Crystal record: ZrIr4Ag (F-43m)

ZrIr4Ag was built from ZrIr4In (F-43m; itself made from TmNi4In by substitution) by replacing In by Ga, then replacing Ga by Ag.

How was it computed?
The geometry is from LDA (Quantum ESPRESSO, 50 Ry cutoff) under symmetry constraints. Values from the machine-learned potential SevenNet-l3i5 follow a separate relaxation.

Computing times, on virtual CPUs of a shared server
Method | k-points | One run
LDA (Quantum ESPRESSO) | 9×9×9 | 94 s on 4 CPUs
SevenNet-l3i5 | n/a | 1.3 s on 1 CPU
One run is the wall time to compute the 6-atom cell from scratch, at fixed geometry with those k-points, plus any analysis of its bands, orbitals and charges, which differs between methods.

A machine-learned potential finds that this structure, once disturbed, distorts and gains at least 14 meV per atom. The density of states is a broadened average over interpolated bands, and can be 20% or more from the value at the Fermi level itself.

Where are the atoms?
data_ZrIr4Ag
_symmetry_space_group_name_H-M 'F-43m'
_symmetry_Int_Tables_number 216
_cell_length_a 7.255
_cell_length_b 7.255
_cell_length_c 7.255
_cell_angle_alpha 90
_cell_angle_beta 90
_cell_angle_gamma 90
loop_
_atom_site_label
_atom_site_fract_x
_atom_site_fract_y
_atom_site_fract_z
Zr1 0 0 0
Ag1 0.25 0.25 0.75
Ir1 0.1248 0.1248 0.3752

What does the calculation predict?
Method | Formation energy (eV/atom) | Volume per atom (Å³) | Bulk modulus (GPa) | Density of states at E_F (states/eV per atom)
LDA | −0.212 | 15.91 | n/a | 1.09
SevenNet-l3i5 | −0.256 | 17.23 | 233 | n/a

It has no band gap in LDA, and the states at the Fermi level are mainly Ir d.

What is known of its stability?
At 0 K, SevenNet-l3i5 finds no imaginary vibration in a supercell of 48 atoms.